Relaxed structures: Ba3NAs

A uniaxial stress strained Ba3NAs along [111]. Positive strain is tensile. Indices refer to the conventional cell of the ordered crystal (Pm-3m). The atoms and the rest of the lattice relaxed, so that the only stress is the imposed one.

Ba3NAs (Pm-3m), relaxed in LDA (ABINIT):
{"group": "Pm-3m", "cell": {"a": 5.317}, "sites": [["As", "1a", 0, 0, 0], ["Ba", "3c", 0, 0.5, 0.5], ["N", "1b", 0.5, 0.5, 0.5]]}

Ba3NAs (Pm-3m), relaxed in r2SCAN+D3(BJ) (GPAW):
{"group": "Pm-3m", "cell": {"a": 5.42}, "sites": [["As", "1a", 0, 0, 0], ["Ba", "3c", 0, 0.5, 0.5], ["N", "1b", 0.5, 0.5, 0.5]]}

Ba3NAs (Pm-3m), -0.5% uniaxial strain along [111], relaxed in r2SCAN (VASP) (doubtful: two programs disagree under PBEsol):
{"group": "R-3m", "cell": {"a": 7.665, "c": 9.328}, "sites": [["As", "3a", 0, 0, 0], ["Ba", "9e", 0, 0.5, 0], ["N", "3b", 0, 0, 0.5]]}

Ba3NAs (Pm-3m), -0.5% uniaxial strain along [111], relaxed in PBEsol (VASP) (doubtful: two programs disagree under PBEsol):
{"group": "R-3m", "cell": {"a": 7.569, "c": 9.211}, "sites": [["As", "3a", 0, 0, 0], ["Ba", "9e", 0, 0.5, 0], ["N", "3b", 0, 0, 0.5]]}

Ba3NAs (Pm-3m), -0.5% uniaxial strain along [111], relaxed in LDA (ABINIT):
{"group": "R-3m", "cell": {"a": 7.53, "c": 9.164}, "sites": [["As", "3a", 0, 0, 0], ["Ba", "9e", 0, 0.5, 0], ["N", "3b", 0, 0, 0.5]]}

Ba3NAs (Pm-3m), +0.5% uniaxial strain along [111], relaxed in r2SCAN (VASP) (doubtful: two programs disagree under PBEsol):
{"group": "R-3m", "cell": {"a": 7.645, "c": 9.422}, "sites": [["As", "3a", 0, 0, 0], ["Ba", "9e", 0, 0.5, 0], ["N", "3b", 0, 0, 0.5]]}

Ba3NAs (Pm-3m), +0.5% uniaxial strain along [111], relaxed in PBEsol (VASP) (doubtful: two programs disagree under PBEsol):
{"group": "R-3m", "cell": {"a": 7.548, "c": 9.304}, "sites": [["As", "3a", 0, 0, 0], ["Ba", "9e", 0, 0.5, 0], ["N", "3b", 0, 0, 0.5]]}

Ba3NAs (Pm-3m), +0.5% uniaxial strain along [111], relaxed in LDA (ABINIT):
{"group": "R-3m", "cell": {"a": 7.509, "c": 9.256}, "sites": [["As", "3a", 0, 0, 0], ["Ba", "9e", 0, 0.5, 0], ["N", "3b", 0, 0, 0.5]]}

Ba3NAs (Pm-3m), +0.5% uniaxial strain along [111], relaxed in r2SCAN+D3(BJ) (GPAW):
{"group": "R-3m", "cell": {"a": 7.655, "c": 9.434}, "sites": [["As", "3a", 0, 0, 0], ["Ba", "9e", 0, 0.5, 0], ["N", "3b", 0, 0, 0.5]]}

Ba3NAs (Pm-3m), +1% uniaxial strain along [111], relaxed in r2SCAN (VASP) (doubtful: two programs disagree under PBEsol):
{"group": "R-3m", "cell": {"a": 7.635, "c": 9.469}, "sites": [["As", "3a", 0, 0, 0], ["Ba", "9e", 0, 0.5, 0], ["N", "3b", 0, 0, 0.5]]}

Ba3NAs (Pm-3m), +1% uniaxial strain along [111], relaxed in PBEsol (VASP) (doubtful: two programs disagree under PBEsol):
{"group": "R-3m", "cell": {"a": 7.538, "c": 9.35}, "sites": [["As", "3a", 0, 0, 0], ["Ba", "9e", 0, 0.5, 0], ["N", "3b", 0, 0, 0.5]]}

Ba3NAs (Pm-3m), +1% uniaxial strain along [111], relaxed in LDA (ABINIT):
{"group": "R-3m", "cell": {"a": 7.498, "c": 9.302}, "sites": [["As", "3a", 0, 0, 0], ["Ba", "9e", 0, 0.5, 0], ["N", "3b", 0, 0, 0.5]]}

Ba3NAs (Pm-3m), +1% uniaxial strain along [111], other dimensions held, relaxed in r2SCAN (VASP) (doubtful: two programs disagree under PBEsol):
{"group": "R-3m", "cell": {"a": 7.655, "c": 9.469}, "sites": [["As", "3a", 0, 0, 0], ["Ba", "9e", 0, 0.5, 0], ["N", "3b", 0, 0, 0.5]]}

Ba3NAs (Pm-3m), +1% uniaxial strain along [111], other dimensions held, relaxed in PBEsol (VASP) (doubtful: two programs disagree under PBEsol):
{"group": "R-3m", "cell": {"a": 7.559, "c": 9.35}, "sites": [["As", "3a", 0, 0, 0], ["Ba", "9e", 0, 0.5, 0], ["N", "3b", 0, 0, 0.5]]}

Ba3NAs (Pm-3m), +1% uniaxial strain along [111], other dimensions held, relaxed in LDA (ABINIT):
{"group": "R-3m", "cell": {"a": 7.52, "c": 9.302}, "sites": [["As", "3a", 0, 0, 0], ["Ba", "9e", 0, 0.5, 0], ["N", "3b", 0, 0, 0.5]]}
